Relaxed structures from a DFT study of a vacancy on C's site in SiC (F-43m)

They can include metastable forms, forms that only their symmetry keeps from distorting, and reference structures, such as a clean host or a free molecule. Many lattices were held, and may come from another functional.

A supercell with the defect (31 C and 32 Si atoms, charge +2), relaxed in r2SCAN:
63
Lattice="0 8.7081 0 -8.7081 0 0 0 0 8.7081" pbc="T T T"
Si -4.344 0 0
Si -2.189 2.176 0
Si 0 4.364 0
Si -6.533 6.519 0
C -3.266 1.088 1.088
C -5.45 3.258 1.1
C -1.083 3.258 1.076
C -7.621 5.442 1.088
C -3.266 5.442 1.088
C -5.45 7.626 1.076
C -1.083 7.626 1.1
Si -2.189 0 2.176
Si -4.344 2.175 2.176
Si -0.073 2.249 2.249
Si -6.533 4.364 2.176
Si -2.184 4.36 2.188
Si -4.349 6.524 2.188
Si 0 6.519 2.176
Si -6.46 8.635 2.249
C -5.45 1.1 3.258
C -1.083 1.076 3.258
C -7.609 3.258 3.258
C -3.267 3.264 3.264
C -5.445 5.441 3.264
C -1.088 5.443 3.264
C -7.632 7.626 3.258
C -3.266 7.62 3.264
Si 0 0 4.365
Si -6.533 2.175 4.364
Si -2.184 2.188 4.36
Si -4.353 4.355 4.355
Si -0.013 4.36 4.36
Si -6.52 6.524 4.36
Si -2.18 6.529 4.355
Si -4.349 8.695 4.36
C -7.621 1.088 5.442
C -3.267 1.088 5.442
C -5.445 3.264 5.441
C -1.088 3.264 5.443
C -7.621 5.442 5.442
C -3.267 5.442 5.442
C -5.445 7.62 5.443
C -1.088 7.62 5.441
Si -6.533 0 6.519
Si -4.349 2.188 6.524
Si 0 2.176 6.519
Si -6.52 4.36 6.524
Si -2.18 4.355 6.529
Si -4.353 6.529 6.529
Si -0.013 6.524 6.524
Si -2.184 8.696 6.524
C -5.45 1.076 7.626
C -1.083 1.1 7.626
C -7.632 3.258 7.626
C -3.266 3.264 7.62
C -5.445 5.443 7.62
C -1.088 5.441 7.62
C -7.609 7.626 7.626
C -3.267 7.62 7.62
Si -6.46 2.249 8.635
Si -0.073 8.635 8.635
Si -4.349 4.359 8.696
Si -2.184 6.524 8.696

A supercell with the defect (107 C and 108 Si atoms, charge +2), relaxed in r2SCAN:
215
Lattice="0 13.0622 0 -13.0622 0 0 0 0 13.0622" pbc="T T T"
Si -8.691 0 0
Si -4.359 -0.001 -0.001
Si -6.525 2.178 -0.001
Si -2.194 2.177 0
Si -4.356 4.355 -0.001
Si 0 4.372 0
Si -10.884 6.537 -0.001
Si -2.177 6.534 -0.001
Si -8.707 8.706 -0.001
Si -0.001 8.703 -0.001
Si -10.885 10.868 0
Si -6.529 10.885 -0.001
C -7.618 1.088 1.089
C -3.267 1.088 1.089
C -9.805 3.258 1.1
C -5.443 3.265 1.089
C -1.081 3.259 1.077
C -11.974 5.444 1.089
C -7.622 5.44 1.09
C -3.263 5.44 1.086
C -9.797 7.62 1.089
C -5.443 7.619 1.088
C -1.089 7.62 1.089
C -11.974 9.795 1.089
C -7.622 9.799 1.086
C -3.263 9.799 1.091
C -9.804 11.981 1.077
C -5.443 11.974 1.089
C -1.081 11.981 1.1
Si -6.525 -0.001 2.178
Si -2.194 0 2.177
Si -8.691 2.177 2.177
Si -4.359 2.178 2.178
Si -10.885 4.372 2.177
Si -6.529 4.355 2.178
Si -2.189 4.366 2.189
Si -8.707 6.533 2.178
Si -4.355 6.532 2.18
Si -0.001 6.537 2.178
Si -10.884 8.703 2.178
Si -6.53 8.707 2.18
Si -2.178 8.706 2.178
Si -8.697 10.874 2.189
Si -4.356 10.884 2.178
Si 0 10.868 2.177
Si -0.073 2.251 2.25
Si -10.811 12.989 2.25
C -9.804 1.101 3.258
C -5.443 1.088 3.266
C -1.081 1.077 3.258
C -11.962 3.259 3.258
C -7.621 3.265 3.265
C -3.265 3.264 3.265
C -9.797 5.441 3.265
C -5.443 5.442 3.265
C -1.088 5.442 3.265
C -11.974 7.62 3.266
C -7.62 7.619 3.265
C -3.265 7.62 3.265
C -9.798 9.797 3.265
C -5.442 9.797 3.265
C -1.088 9.798 3.265
C -11.985 11.981 3.258
C -7.62 11.975 3.265
C -3.264 11.974 3.265
Si -4.356 -0.001 4.355
Si 0 0 4.371
Si -10.885 2.177 4.371
Si -6.529 2.178 4.355
Si -2.188 2.188 4.365
Si -8.706 4.356 4.355
Si -4.358 4.357 4.358
Si -0.012 4.366 4.366
Si -10.884 6.534 4.355
Si -6.531 6.532 4.356
Si -2.18 6.535 4.357
Si -8.705 8.705 4.358
Si -4.354 8.708 4.356
Si -0.001 8.706 4.355
Si -10.874 10.874 4.365
Si -6.527 10.882 4.357
Si -2.179 10.884 4.356
Si -8.697 13.05 4.366
C -11.974 1.088 5.444
C -7.622 1.091 5.44
C -3.263 1.087 5.44
C -9.797 3.265 5.441
C -5.443 3.265 5.442
C -1.088 3.264 5.442
C -11.971 5.44 5.44
C -7.621 5.442 5.442
C -3.265 5.442 5.442
C -9.797 7.619 5.442
C -5.443 7.619 5.442
C -1.088 7.62 5.442
C -11.976 9.799 5.44
C -7.62 9.797 5.442
C -3.265 9.797 5.442
C -9.798 11.974 5.442
C -5.442 11.974 5.442
C -1.088 11.974 5.441
Si -10.884 -0.001 6.536
Si -2.178 -0.001 6.533
Si -8.707 2.178 6.533
Si -4.355 2.179 6.532
Si -0.001 2.178 6.536
Si -10.884 4.355 6.533
Si -6.531 4.356 6.532
Si -2.18 4.357 6.535
Si -8.707 6.532 6.532
Si -4.355 6.532 6.532
Si -0.003 6.532 6.532
Si -10.883 8.707 6.532
Si -6.53 8.707 6.532
Si -2.179 8.708 6.531
Si -8.705 10.882 6.535
Si -4.354 10.884 6.531
Si -0.001 10.884 6.533
Si -6.53 13.06 6.532
C -9.797 1.088 7.62
C -5.443 1.089 7.62
C -1.089 1.088 7.62
C -11.974 3.265 7.62
C -7.62 3.265 7.619
C -3.265 3.265 7.62
C -9.797 5.442 7.619
C -5.443 5.442 7.62
C -1.088 5.442 7.62
C -11.973 7.619 7.62
C -7.62 7.619 7.62
C -3.265 7.619 7.62
C -9.797 9.797 7.62
C -5.443 9.797 7.62
C -1.088 9.797 7.619
C -11.974 11.974 7.62
C -7.62 11.974 7.62
C -3.265 11.974 7.619
Si -8.707 -0.001 8.706
Si -0.001 -0.001 8.702
Si -10.884 2.178 8.702
Si -6.53 2.179 8.707
Si -2.177 2.178 8.706
Si -8.705 4.358 8.704
Si -4.354 4.356 8.708
Si -0.001 4.355 8.706
Si -10.883 6.532 8.707
Si -6.53 6.532 8.707
Si -2.179 6.532 8.708
Si -8.707 8.708 8.708
Si -4.355 8.707 8.707
Si -0.003 8.707 8.707
Si -10.884 10.885 8.706
Si -6.531 10.884 8.708
Si -2.18 10.882 8.704
Si -4.355 13.06 8.707
C -11.974 1.088 9.795
C -7.622 1.087 9.799
C -3.263 1.091 9.799
C -9.798 3.264 9.797
C -5.442 3.265 9.797
C -1.088 3.265 9.798
C -11.975 5.44 9.799
C -7.62 5.442 9.797
C -3.265 5.442 9.798
C -9.797 7.62 9.797
C -5.443 7.619 9.797
C -1.088 7.619 9.797
C -11.971 9.799 9.799
C -7.621 9.797 9.798
C -3.265 9.797 9.797
C -9.797 11.975 9.798
C -5.443 11.974 9.797
C -1.088 11.975 9.797
Si -10.885 0 10.868
Si -6.529 -0.001 10.884
Si -8.696 2.189 10.873
Si -4.356 2.178 10.884
Si 0 2.177 10.868
Si -10.873 4.366 10.873
Si -6.527 4.358 10.882
Si -2.178 4.356 10.884
Si -8.705 6.535 10.882
Si -4.354 6.532 10.884
Si -0.001 6.533 10.884
Si -10.884 8.706 10.884
Si -6.531 8.708 10.884
Si -2.18 8.705 10.882
Si -8.706 10.884 10.884
Si -4.358 10.882 10.882
Si -0.012 10.874 10.874
Si -2.189 13.05 10.874
C -9.805 1.077 11.982
C -5.443 1.088 11.974
C -1.081 1.101 11.981
C -11.985 3.258 11.982
C -7.62 3.264 11.975
C -3.264 3.265 11.974
C -9.798 5.442 11.975
C -5.442 5.442 11.974
C -1.088 5.441 11.974
C -11.974 7.62 11.974
C -7.62 7.62 11.974
C -3.265 7.619 11.974
C -9.797 9.798 11.974
C -5.443 9.797 11.974
C -1.088 9.797 11.975
C -11.962 11.981 11.981
C -7.621 11.975 11.974
C -3.265 11.974 11.975
Si -10.81 2.252 12.987
Si -0.073 12.989 12.988
Si -8.696 4.366 13.05
Si -6.53 6.532 13.06
Si -4.355 8.707 13.06
Si -2.188 10.874 13.051

A supercell with the defect (31 C and 32 Si atoms, charge +2), relaxed in HSE06 with r2SCAN's correction to the forces for the k-mesh:
63
Lattice="0 8.6873 0 -8.6873 0 0 0 0 8.6873" pbc="T T T"
Si -4.332 0.002 0
Si -2.182 2.172 0
Si -8.686 4.356 0
Si -6.515 6.506 0
C -3.259 1.085 1.087
C -5.438 3.249 1.099
C -1.079 3.249 1.075
C -7.602 5.429 1.087
C -3.259 5.429 1.087
C -5.439 7.609 1.075
C -1.079 7.608 1.099
Si -2.182 0.001 2.17
Si -4.332 2.172 2.17
Si -0.07 2.243 2.242
Si -2.176 4.35 2.182
Si -6.515 4.356 2.17
Si -8.686 6.505 2.17
Si -4.337 6.511 2.182
Si -6.444 8.617 2.242
C -5.439 1.097 3.251
C -1.08 1.073 3.251
C -7.59 3.249 3.251
C -3.259 3.255 3.257
C -5.432 5.428 3.257
C -1.086 5.429 3.257
C -7.615 7.608 3.251
C -3.258 7.602 3.257
Si -2.177 2.184 4.349
Si -4.341 4.346 4.344
Si -0.01 4.35 4.348
Si -6.503 6.511 4.349
Si -2.173 6.515 4.345
Si -4.337 8.677 4.348
Si -8.686 0.001 4.354
Si -6.515 2.172 4.354
C -7.602 1.085 5.431
C -3.259 1.085 5.43
C -5.432 3.256 5.43
C -1.086 3.255 5.431
C -7.603 5.429 5.43
C -3.259 5.429 5.43
C -5.432 7.602 5.431
C -1.086 7.602 5.43
Si -6.515 0.002 6.504
Si -8.686 2.172 6.504
Si -4.337 2.184 6.509
Si -2.173 4.346 6.513
Si -6.503 4.351 6.509
Si -4.341 6.515 6.513
Si -0.01 6.511 6.509
Si -2.176 8.677 6.509
C -5.438 1.073 7.61
C -1.079 1.097 7.611
C -7.614 3.25 7.61
C -3.258 3.256 7.604
C -5.432 5.429 7.604
C -1.086 5.428 7.604
C -7.59 7.609 7.611
C -3.259 7.602 7.604
Si -6.441 2.246 8.613
Si -0.07 8.617 8.616
Si -4.337 4.351 8.675
Si -2.177 6.511 8.675

A supercell with the defect (31 C and 32 Si atoms, charge +2), relaxed in PBEsol with r2SCAN's correction to the forces for the k-mesh:
63
Lattice="0 8.7165 0 -8.7165 0 0 0 0 8.7165" pbc="T T T"
Si -4.345 0.001 0
Si -2.19 2.18 0
Si -8.715 4.371 0
Si -6.537 6.527 0
C -3.269 1.089 1.09
C -5.456 3.26 1.104
C -1.083 3.261 1.078
C -7.628 5.447 1.09
C -3.27 5.447 1.09
C -5.456 7.633 1.078
C -1.083 7.633 1.104
Si -2.19 0.001 2.178
Si -4.345 2.18 2.178
Si -0.066 2.247 2.245
Si -6.537 4.371 2.178
Si -2.183 4.364 2.19
Si -8.715 6.527 2.178
Si -4.352 6.533 2.19
Si -6.469 8.651 2.245
C -5.456 1.102 3.262
C -1.083 1.076 3.262
C -7.615 3.261 3.262
C -3.27 3.267 3.269
C -5.45 5.447 3.269
C -1.089 5.447 3.269
C -7.641 7.633 3.262
C -3.269 7.627 3.268
Si -8.715 0.001 4.369
Si -6.537 2.18 4.369
Si -2.183 2.192 4.362
Si -4.356 4.361 4.359
Si -0.011 4.364 4.362
Si -6.525 6.533 4.362
Si -2.18 6.536 4.359
Si -4.352 8.706 4.362
C -7.628 1.089 5.449
C -3.27 1.089 5.449
C -5.45 3.267 5.448
C -1.089 3.267 5.449
C -7.628 5.447 5.449
C -3.27 5.447 5.449
C -5.45 7.627 5.449
C -1.089 7.627 5.448
Si -6.537 0.002 6.525
Si -8.715 2.18 6.525
Si -4.352 2.192 6.532
Si -6.525 4.364 6.532
Si -2.18 4.361 6.535
Si -4.356 6.536 6.535
Si -0.011 6.533 6.531
Si -2.183 8.706 6.531
C -5.456 1.076 7.636
C -1.083 1.102 7.635
C -7.641 3.26 7.636
C -3.269 3.267 7.629
C -5.45 5.447 7.629
C -1.089 5.447 7.629
C -7.615 7.633 7.635
C -3.27 7.627 7.629
Si -6.471 2.246 8.65
Si -0.066 8.651 8.649
Si -4.352 4.364 8.704
Si -2.183 6.533 8.704
